Crystal record: NiCuAl2 (P-6m2)

This crystal was built from AgCuAl2 (P-6m2; itself made from AgAl by substitution) by replacing Ag by Ni.

How was it computed?
We optimised the atoms and lattice with plane-wave PBE in VASP, keeping the symmetry. For comparison we relaxed it with the machine-learned potential PET-OMat-S.

Computing times, on virtual CPUs of a shared server
Method | k-points | One run
PBE (VASP) | 16×16×5 | 37 s on 1 CPU
rSCAN (VASP) | 16×16×5 | 3.9 min on 1 CPU
PET-OMat-S | n/a | under 1 s on 1 CPU
One run is the wall time to compute the 4-atom cell from scratch, at fixed geometry with those k-points, plus any analysis of its bands, orbitals and charges, which differs between methods.

The properties listed below are for a state with no moment on Ni. The plasma energy is the unscreened one, from the bands' slopes on the Fermi surface, which was sampled on a fine grid of its own, and not on the k-mesh. It is not the plasmon's energy, which is shifted by transitions between bands. Among metals that have been measured, Drude fits to optical data mostly come within 10% of such values for simple and noble metals. They are up to about 40% lower for transition metals and their compounds, and lower still for strongly correlated ones. The mean over directions is a root mean square. The product ρλ of resistivity and mean free path follows from the Fermi surface alone, which was sampled on a fine grid of its own, and not on the k-mesh. It assumes one mean free path λ for all electrons, and gives neither ρ nor λ by itself. The smaller it is, the less resistivity a thin film's or wire's surfaces add. As a guide to real films it is rough: among metals that have been measured, fits to resistivity against thickness match it for some, and are larger for most, at times tenfold. The mean over directions is a harmonic one.

What does the calculation predict?
Property | Method and value
Formation energy (eV/atom) | PBE gives −0.315, PET-OMat-S gives −0.313
Volume per atom (Å³) | PBE gives 13.18, PET-OMat-S gives 13.01
Drude plasma energy (mean over directions), in eV | PBE gives 6.05
Resistivity times mean free path, ρλ (mean over directions), in 10⁻¹⁶ Ω m² | PBE gives 10.4

It has no band gap in PBE.

What is known of its stability?
At 0 K, PBE finds no imaginary vibration at the zone centre.

Where are the atoms?
The crystal is hexagonal (P-6m2). Its primitive cell in fractional coordinates:
a, b, c = 2.781, 2.781, 7.871 Å; α, β, γ = 90°, 90°, 120°
Al 0 0 0.2616
Al 0 0 0.7384
Cu 0.6667 0.3333 0
Ni 0.6667 0.3333 0.5